Relaxed structures: AgCuF4

Shear strain was applied to AgCuF4 between [001] and [010]. The strain is the decrease of the right angle between them, in hundredths of a radian. Indices refer to the conventional cell of the ordered crystal (P21/c). Only the atoms relaxed in the strained cells.

AgCuF4 (P21/c), +1.2% shear strain between [001] and [010], relaxed in PBE+D3(BJ) (GPAW) (doubtful):
{"group": "P-1", "cell": {"a": 5.077, "b": 5.454, "c": 5.729, "alpha": 89.31, "beta": 84.6, "gamma": 89.94}, "sites": [["Ag", "1e", 0.5, 0.5, 0], ["Ag", "1f", 0.5, 0, 0.5], ["Cu", "1a", 0, 0, 0], ["Cu", "1g", 0, 0.5, 0.5], ["F", "2i", 0.1598, 0.7878, 0.3766], ["F", "2i", 0.1604, 0.715, 0.8769], ["F", "2i", 0.3051, 0.3316, 0.3913], ["F", "2i", 0.3052, 0.171, 0.8917]]}

AgCuF4 (P21/c), +2.4% shear strain between [001] and [010], relaxed in PBE+D3(BJ) (GPAW) (doubtful):
{"group": "P-1", "cell": {"a": 5.077, "b": 5.454, "c": 5.73, "alpha": 88.62, "beta": 84.6, "gamma": 89.87}, "sites": [["Ag", "1e", 0.5, 0.5, 0], ["Ag", "1f", 0.5, 0, 0.5], ["Cu", "1a", 0, 0, 0], ["Cu", "1g", 0, 0.5, 0.5], ["F", "2i", 0.1599, 0.7891, 0.3765], ["F", "2i", 0.1608, 0.7164, 0.8771], ["F", "2i", 0.3049, 0.3326, 0.391], ["F", "2i", 0.3051, 0.1724, 0.8918]]}

AgCuF4 (P21/c), +3.6% shear strain between [001] and [010], relaxed in PBE+D3(BJ) (GPAW) (doubtful):
{"group": "P-1", "cell": {"a": 5.077, "b": 5.454, "c": 5.73, "alpha": 87.94, "beta": 84.6, "gamma": 89.81}, "sites": [["Ag", "1e", 0.5, 0.5, 0], ["Ag", "1f", 0.5, 0, 0.5], ["Cu", "1a", 0, 0, 0], ["Cu", "1g", 0, 0.5, 0.5], ["F", "2i", 0.1599, 0.7904, 0.3762], ["F", "2i", 0.161, 0.718, 0.8771], ["F", "2i", 0.3048, 0.3336, 0.3906], ["F", "2i", 0.3048, 0.1737, 0.8919]]}
